Relaxed structures: Ti3VO8

A uniaxial stress strained Ti3VO8 along [001]. Positive strain is tensile. The atoms and the rest of the lattice relaxed, so that the only stress is the imposed one.

Ti3VO8 (P-4m2), -1.6% uniaxial strain along [001], spin-polarized, relaxed in PBE (VASP):
{"group": "P-4m2", "cell": {"a": 3.804, "c": 9.477}, "sites": [["O", "2e", 0, 0, 0.2893], ["O", "2f", 0.5, 0.5, 0.2049], ["O", "2g", 0, 0.5, 0.0341], ["O", "2g", 0, 0.5, 0.457], ["Ti", "1d", 0, 0, 0.5], ["Ti", "2g", 0, 0.5, 0.2466], ["V", "1b", 0.5, 0.5, 0]]}

Ti3VO8 (P-4m2), -0.8% uniaxial strain along [001], spin-polarized, relaxed in PBE (VASP):
{"group": "P-4m2", "cell": {"a": 3.796, "c": 9.554}, "sites": [["O", "2e", 0, 0, 0.2904], ["O", "2f", 0.5, 0.5, 0.2038], ["O", "2g", 0, 0.5, 0.0352], ["O", "2g", 0, 0.5, 0.456], ["Ti", "1d", 0, 0, 0.5], ["Ti", "2g", 0, 0.5, 0.2466], ["V", "1b", 0.5, 0.5, 0]]}

Ti3VO8 (P-4m2), +0.8% uniaxial strain along [001], spin-polarized, relaxed in PBE (VASP):
{"group": "P-4m2", "cell": {"a": 3.779, "c": 9.708}, "sites": [["O", "2e", 0, 0, 0.2924], ["O", "2f", 0.5, 0.5, 0.2017], ["O", "2g", 0, 0.5, 0.0374], ["O", "2g", 0, 0.5, 0.4542], ["Ti", "1d", 0, 0, 0.5], ["Ti", "2g", 0, 0.5, 0.2467], ["V", "1b", 0.5, 0.5, 0]]}

Ti3VO8 (P-4m2), +1.6% uniaxial strain along [001], spin-polarized, relaxed in PBE (VASP):
{"group": "P-4m2", "cell": {"a": 3.77, "c": 9.785}, "sites": [["O", "2e", 0, 0, 0.2933], ["O", "2f", 0.5, 0.5, 0.2007], ["O", "2g", 0, 0.5, 0.0385], ["O", "2g", 0, 0.5, 0.4534], ["Ti", "1d", 0, 0, 0.5], ["Ti", "2g", 0, 0.5, 0.2467], ["V", "1b", 0.5, 0.5, 0]]}

Ti3VO8 (P-4m2), +1.6% uniaxial strain along [001], other dimensions held, spin-polarized, relaxed in PBE (VASP):
{"group": "P-4m2", "cell": {"a": 3.787, "c": 9.785}, "sites": [["O", "2e", 0, 0, 0.2933], ["O", "2f", 0.5, 0.5, 0.2008], ["O", "2g", 0, 0.5, 0.0387], ["O", "2g", 0, 0.5, 0.4535], ["Ti", "1d", 0, 0, 0.5], ["Ti", "2g", 0, 0.5, 0.2468], ["V", "1b", 0.5, 0.5, 0]]}
